Relaxed structures: PuO

One point defect at a time was put into PuO: O vacancy; Pu vacancy; Pu interstitial. The perfect cell has 28 atoms. In each cell the atoms and the lattice relaxed.

PuO (R-3m), spin-polarized, relaxed in r2SCAN (doubtful: it relaxed to a cell whose proportions differ from the given one's by over 8%):
{"group": "R-3m", "cell": {"a": 3.358, "c": 9.214}, "sites": [["O", "3a", 0, 0, 0], ["Pu", "3b", 0, 0, 0.5]]}

A neutral O vacancy in PuO (R-3m), 28-atom cell, spin-polarized, relaxed in PBEsol:
{"group": "R-3", "cell": {"a": 8.942, "c": 17.136}, "sites": [["O", "3b", 0, 0, 0.5], ["O", "18f", 0.0467, 0.8099, 0.6668], ["O", "18f", 0.048, 0.8092, 0.1666], ["Pu", "6c", 0, 0, 0.2497], ["Pu", "18f", 0.0469, 0.8091, 0.4165], ["Pu", "18f", 0.048, 0.8072, 0.9159]]}

A neutral O vacancy in PuO (R-3m), 28-atom cell, spin-polarized, relaxed in r2SCAN:
{"group": "R3", "cell": {"a": 8.916, "c": 18.402}, "sites": [["O", "3a", 0, 0, 0.4999], ["O", "9b", 0.0459, 0.8102, 0.6665], ["O", "9b", 0.0485, 0.8103, 0.1666], ["O", "9b", 0.1432, 0.431, 0], ["O", "9b", 0.1436, 0.4281, 0.5002], ["Pu", "3a", 0, 0, 0.2496], ["Pu", "3a", 0, 0, 0.7505], ["Pu", "9b", 0.0466, 0.8088, 0.4165], ["Pu", "9b", 0.0484, 0.8079, 0.9164], ["Pu", "9b", 0.1412, 0.4262, 0.7504], ["Pu", "9b", 0.1423, 0.4289, 0.25]]}

A neutral Pu vacancy in PuO (R-3m), 28-atom cell, spin-polarized, relaxed in PBEsol:
{"group": "R-3", "cell": {"a": 8.927, "c": 16.967}, "sites": [["O", "6c", 0, 0, 0.2501], ["O", "18f", 0.0461, 0.8068, 0.4166], ["O", "18f", 0.0524, 0.804, 0.915], ["Pu", "3b", 0, 0, 0.5], ["Pu", "18f", 0.0484, 0.8084, 0.6663], ["Pu", "18f", 0.0504, 0.8147, 0.1642]]}

A neutral Pu vacancy in PuO (R-3m), 28-atom cell, spin-polarized, relaxed in r2SCAN (doubtful):
{"group": "R-3", "cell": {"a": 8.925, "c": 18.107}, "sites": [["O", "6c", 0, 0, 0.2521], ["O", "18f", 0.0463, 0.8065, 0.4155], ["O", "18f", 0.0525, 0.8, 0.9183], ["Pu", "3b", 0, 0, 0.5], ["Pu", "18f", 0.049, 0.8084, 0.6662], ["Pu", "18f", 0.0493, 0.8142, 0.1646]]}

A neutral Pu interstitial in PuO (R-3m), 28-atom cell, spin-polarized, relaxed in PBEsol:
{"group": "P-1", "cell": {"a": 7.749, "b": 7.756, "c": 7.811, "alpha": 72.87, "beta": 71.43, "gamma": 72.37}, "sites": [["O", "2i", 0.034, 0.8232, 0.8916], ["O", "2i", 0.1147, 0.4649, 0.6785], ["O", "2i", 0.1261, 0.1206, 0.477], ["O", "2i", 0.2531, 0.7585, 0.255], ["O", "2i", 0.3211, 0.3963, 0.0235], ["O", "2i", 0.3602, 0.0427, 0.8699], ["O", "2i", 0.4681, 0.6347, 0.6201], ["Pu", "1c", 0, 0.5, 0], ["Pu", "2i", 0.0693, 0.1442, 0.7849], ["Pu", "2i", 0.1626, 0.7852, 0.5757], ["Pu", "2i", 0.2053, 0.4432, 0.3503], ["Pu", "2i", 0.2785, 0.0856, 0.1571], ["Pu", "2i", 0.3538, 0.7091, 0.9418], ["Pu", "2i", 0.4263, 0.3397, 0.7106], ["Pu", "2i", 0.4488, 0.0967, 0.3781]]}

A neutral Pu interstitial in PuO (R-3m), 28-atom cell, spin-polarized, relaxed in r2SCAN (doubtful):
{"group": "P-1", "cell": {"a": 8.051, "b": 8.09, "c": 8.17, "alpha": 71.47, "beta": 69.1, "gamma": 70.45}, "sites": [["O", "2i", 0.0382, 0.8201, 0.8924], ["O", "2i", 0.1198, 0.4644, 0.679], ["O", "2i", 0.127, 0.1116, 0.481], ["O", "2i", 0.2491, 0.7617, 0.2576], ["O", "2i", 0.3196, 0.391, 0.0223], ["O", "2i", 0.368, 0.0386, 0.8608], ["O", "2i", 0.472, 0.6311, 0.6241], ["Pu", "1c", 0, 0.5, 0], ["Pu", "2i", 0.0738, 0.1427, 0.7829], ["Pu", "2i", 0.1594, 0.7855, 0.5773], ["Pu", "2i", 0.1949, 0.4596, 0.3485], ["Pu", "2i", 0.2681, 0.0835, 0.142], ["Pu", "2i", 0.3446, 0.6985, 0.9553], ["Pu", "2i", 0.4281, 0.3419, 0.7093], ["Pu", "2i", 0.4401, 0.1154, 0.3676]]}
